Relaxed structures: Lu4IrCuZn2

Films of Lu4IrCuZn2 with (10-10) faces were cut to different thicknesses. Each has the bulk's composition, and bare surfaces. Indices refer to the conventional cell of the ordered crystal (R-3m). On the cubic axes of the simpler crystal in which Cu and Ir aren't told apart, (10-10) is of the type {211}. The in-plane lattice was held at the bulk's, and all atoms relaxed.

Lu4IrCuZn2 (R-3m), relaxed in PBEsol:
{"group": "R-3m", "cell": {"a": 4.766, "c": 23.383}, "sites": [["Cu", "3b", 0, 0, 0.5], ["Ir", "3a", 0, 0, 0], ["Lu", "6c", 0, 0, 0.1233], ["Lu", "6c", 0, 0, 0.3735], ["Zn", "6c", 0, 0, 0.2479]]}

The (10-10) surface of Lu4IrCuZn2 (R-3m), 4.1 Å film, relaxed in r2SCAN:
24
Lattice="4.8071 0 0 0 23.5556 0 0 0 15.7521" pbc="T T F"
Lu 2.404 22.395 6.087
Zn 2.404 2.061 6.298
Lu 2.404 16.514 6.526
Lu 2.404 10.314 6.635
Zn 2.404 13.616 6.575
Lu 2.404 5.022 6.666
Cu 2.404 19.602 6.991
Zn 0 21.256 7.244
Ir 2.404 7.675 7.431
Lu 0 0.941 7.45
Lu 0 12.909 7.743
Cu 0 3.926 7.876
Ir 0 15.704 7.876
Lu 0 18.499 8.009
Ir 2.404 0.177 8.321
Lu 0 6.911 8.302
Zn 0 10.151 8.508
Cu 2.404 11.806 8.761
Lu 2.404 2.83 9.086
Lu 2.404 21.094 9.117
Lu 2.404 14.893 9.226
Zn 2.404 17.792 9.177
Zn 2.404 5.791 9.454
Lu 2.404 9.012 9.665

The (10-10) surface of Lu4IrCuZn2 (R-3m), 4.1 Å film, relaxed in PBEsol:
24
Lattice="4.7663 0 0 0 23.3836 0 0 0 15.7521" pbc="T T F"
Lu 2.383 22.226 6.11
Zn 2.383 2.049 6.306
Zn 2.383 13.522 6.537
Lu 2.383 16.421 6.543
Lu 2.383 10.25 6.616
Lu 2.383 4.986 6.675
Cu 2.383 19.454 7.009
Zn 0 21.113 7.278
Ir 2.383 7.634 7.412
Lu 0 0.935 7.456
Lu 0 12.812 7.722
Cu 0 3.897 7.876
Ir 0 15.589 7.876
Lu 0 18.366 8.03
Ir 2.383 0.16 8.34
Lu 0 6.859 8.296
Zn 0 10.065 8.474
Cu 2.383 11.724 8.743
Lu 2.383 2.809 9.077
Lu 2.383 20.928 9.136
Lu 2.383 14.757 9.209
Zn 2.383 17.656 9.215
Zn 2.383 5.746 9.446
Lu 2.383 8.952 9.642

The (10-10) surface of Lu4IrCuZn2 (R-3m), 5.5 Å film, relaxed in r2SCAN:
32
Lattice="4.8071 0 0 0 23.5556 0 0 0 17.1281" pbc="T T F"
Zn 2.404 1.89 6.362
Lu 2.404 4.879 6.416
Lu 2.404 22.382 6.439
Lu 2.404 10.336 6.461
Zn 2.404 13.339 6.594
Lu 2.404 16.28 6.705
Ir 2.404 7.604 6.824
Cu 2.404 19.503 6.94
Lu 0 1.038 7.688
Lu 0 7.016 7.729
Lu 0 18.539 7.777
Zn 0 21.539 7.822
Lu 0 12.843 7.978
Zn 0 9.959 8.056
Cu 0 4.148 8.151
Ir 0 15.777 8.243
Ir 2.404 23.482 8.885
Cu 2.404 11.556 8.978
Zn 2.404 5.744 9.073
Lu 2.404 2.861 9.151
Zn 2.404 17.721 9.306
Lu 2.404 8.687 9.399
Lu 2.404 14.666 9.44
Lu 2.404 20.72 9.351
Cu 0 19.756 10.188
Ir 0 8.099 10.304
Lu 0 22.979 10.423
Zn 0 2.365 10.534
Lu 0 5.368 10.668
Lu 0 10.825 10.712
Lu 0 16.878 10.689
Zn 0 13.814 10.766

The (10-10) surface of Lu4IrCuZn2 (R-3m), 5.5 Å film, relaxed in PBEsol:
32
Lattice="4.7663 0 0 0 23.3836 0 0 0 17.1281" pbc="T T F"
Zn 2.383 1.918 6.398
Lu 2.383 4.892 6.41
Lu 2.383 10.325 6.488
Lu 2.383 22.261 6.47
Zn 2.383 13.312 6.627
Lu 2.383 16.221 6.697
Ir 2.383 7.6 6.849
Cu 2.383 19.393 6.933
Lu 0 1.015 7.728
Lu 0 6.934 7.743
Lu 0 18.407 7.798
Zn 0 21.369 7.803
Lu 0 12.706 7.992
Cu 0 4.098 8.106
Zn 0 9.843 8.054
Ir 0 15.654 8.208
Ir 2.383 23.318 8.92
Cu 2.383 11.491 9.022
Lu 2.383 2.883 9.137
Zn 2.383 5.746 9.075
Zn 2.383 17.604 9.325
Lu 2.383 20.566 9.33
Lu 2.383 8.655 9.385
Lu 2.383 14.574 9.401
Cu 0 19.58 10.195
Ir 0 7.989 10.279
Lu 0 22.752 10.432
Zn 0 2.277 10.501
Lu 0 5.264 10.64
Lu 0 10.697 10.718
Zn 0 13.671 10.73
Lu 0 16.711 10.658

The (10-10) surface of Lu4IrCuZn2 (R-3m), 6.9 Å film, relaxed in r2SCAN:
40
Lattice="4.8071 0 0 0 23.5556 0 0 0 18.5041" pbc="T T F"
Zn 2.404 13.505 6.341
Lu 2.404 16.475 6.389
Zn 2.404 2.004 6.453
Lu 2.404 5.014 6.546
Lu 2.404 10.479 6.528
Lu 2.404 22.584 6.626
Cu 2.404 19.61 6.845
Ir 2.404 7.708 7.026
Zn 0 21.441 7.634
Lu 0 18.541 7.734
Lu 0 12.764 7.761
Ir 0 15.758 7.808
Lu 0 0.99 7.94
Cu 0 4.042 7.998
Lu 0 6.948 7.982
Zn 0 9.895 7.98
Lu 2.404 14.703 9.066
Zn 2.404 17.642 9.138
Lu 2.404 2.95 9.193
Ir 2.404 0 9.252
Cu 2.404 11.778 9.252
Lu 2.404 20.606 9.311
Zn 2.404 5.913 9.366
Lu 2.404 8.852 9.439
Zn 0 13.661 10.524
Lu 0 16.607 10.523
Cu 0 19.514 10.506
Lu 0 22.565 10.564
Ir 0 7.797 10.696
Lu 0 10.791 10.743
Lu 0 5.015 10.771
Zn 0 2.114 10.87
Ir 2.404 15.847 11.478
Cu 2.404 3.946 11.659
Lu 2.404 0.971 11.878
Lu 2.404 13.077 11.976
Lu 2.404 18.541 11.958
Lu 2.404 7.081 12.115
Zn 2.404 21.552 12.051
Zn 2.404 10.05 12.163

The (10-10) surface of Lu4IrCuZn2 (R-3m), 6.9 Å film, relaxed in PBEsol:
40
Lattice="4.7663 0 0 0 23.3836 0 0 0 18.5041" pbc="T T F"
Zn 2.383 13.417 6.357
Lu 2.383 16.372 6.393
Zn 2.383 1.998 6.465
Lu 2.383 4.993 6.555
Lu 2.383 10.41 6.565
Lu 2.383 22.417 6.649
Cu 2.383 19.472 6.868
Ir 2.383 7.671 7.058
Lu 0 18.404 7.739
Zn 0 21.275 7.654
Lu 0 12.653 7.789
Ir 0 15.644 7.81
Lu 0 0.974 7.951
Cu 0 4.009 8
Lu 0 6.874 8.004
Zn 0 9.785 7.997
Lu 2.383 14.596 9.044
Zn 2.383 17.52 9.133
Lu 2.383 2.93 9.183
Ir 2.383 0 9.252
Cu 2.383 11.692 9.252
Lu 2.383 20.454 9.321
Zn 2.383 5.863 9.371
Lu 2.383 8.788 9.46
Zn 0 13.598 10.507
Lu 0 16.509 10.5
Cu 0 19.375 10.504
Lu 0 22.41 10.554
Ir 0 7.74 10.694
Lu 0 10.731 10.715
Lu 0 4.979 10.765
Zn 0 2.108 10.85
Ir 2.383 15.712 11.446
Cu 2.383 3.911 11.636
Lu 2.383 0.966 11.855
Lu 2.383 12.973 11.939
Lu 2.383 18.391 11.949
Zn 2.383 21.385 12.039
Lu 2.383 7.011 12.111
Zn 2.383 9.966 12.147
